Computed properties of TaMoIrPt (Pmmm)

The starting structure is a calculated one from the Alexandria database (agm005213960).

We optimised the atoms and lattice with plane-wave r2SCAN in our DFT code, keeping the symmetry. For comparison we relaxed it with PBEsol (our DFT code).

Computing times, on virtual CPUs of a shared AMD EPYC server
Method | k-points | One run
r2SCAN (our DFT code) | 10×10×10 | 54 s on 1 CPU
PBEsol (our DFT code) | 10×10×10 | 42 s on 1 CPU
r2SCAN+SOC (our DFT code) | 10×10×10 | 74 s on 2 CPUs
MS-PBEl (VASP) | 10×10×10 | not given
HSE06 (our DFT code) | 8×8×8 | 45 s on 4 CPUs
PBEsol+DMFT (w2dynamics) | 10×10×10 | not given
One run is the wall time to compute the 4-atom cell from scratch, at fixed geometry with those k-points, plus any analysis of its bands, orbitals and charges, which differs between methods. DMFT's k-points and times are for primitive cells, which can have fewer atoms, and one run covers its bands and all the iterations of its loop.

The plasma energy is the unscreened one, from the bands' slopes on the Fermi surface, which was sampled on a fine grid of its own, and not on the k-mesh. It is not the plasmon's energy, which is shifted by transitions between bands. Among metals that have been measured, Drude fits to optical data mostly come within 10% of such values for simple and noble metals. They are up to about 40% lower for transition metals and their compounds, and lower still for strongly correlated ones. The mean over directions is a root mean square. Spin-orbit coupling can matter with Ir, Pt and Ta: in tests on metals with 5d elements, it lowered the plasma energy by 5% typically and 17% at most. The resistivity is only the part that phonons cause in a perfect, ordered crystal, by the Boltzmann equation with harmonic phonons and no thermal expansion. In tests, half of 74 compounds measured 1.1 to 2 times r2SCAN's value, or 1.2 to 2.1 times PBEsol's, in part from their defects. A quarter measured more, carbides often several times as much, and a few about a third less than was computed. Spin-orbit coupling is left out, and can matter with Ir or Pt or Ta: in tests with Ta, W, Re, Ir and Pt, leaving it out put the resistivity 4 to 36% low. The mean over directions is the inverse of the mean conductivity, and is near a polycrystal's value.

data_TaMoIrPt
_symmetry_space_group_name_H-M 'Pmmm'
_symmetry_Int_Tables_number 47
_cell_length_a 3.922
_cell_length_b 3.93
_cell_length_c 3.997
_cell_angle_alpha 90
_cell_angle_beta 90
_cell_angle_gamma 90
loop_
_atom_site_label
_atom_site_fract_x
_atom_site_fract_y
_atom_site_fract_z
Mo1 0.5 0.5 0
Ta1 0 0 0
Ir1 0.5 0 0.5
Pt1 0 0.5 0.5

At 0 K, r2SCAN finds no imaginary vibration in a supercell of 108 atoms.

Method | Formation energy (eV/atom) | Volume per atom (Å³) | Resistivity from phonons at 300 K (mean over directions), in μΩ cm | Drude plasma energy (mean over directions), in eV
r2SCAN | −0.551 | 15.40 | 9.0 | 6.23
PBEsol | −0.528 | 15.17 | 8.8 | 6.36

It has no band gap in r2SCAN. It has none in HSE06 either. Dynamical mean-field theory (PBEsol+DMFT in w2dynamics; U = 3.2 eV and J = 0.53 eV on Mo d) describes the paramagnet at 600 K. Such results depend on U and J. The paramagnet is a Fermi liquid. It has a mass enhancement of 1.1 and no large unscreened d moment.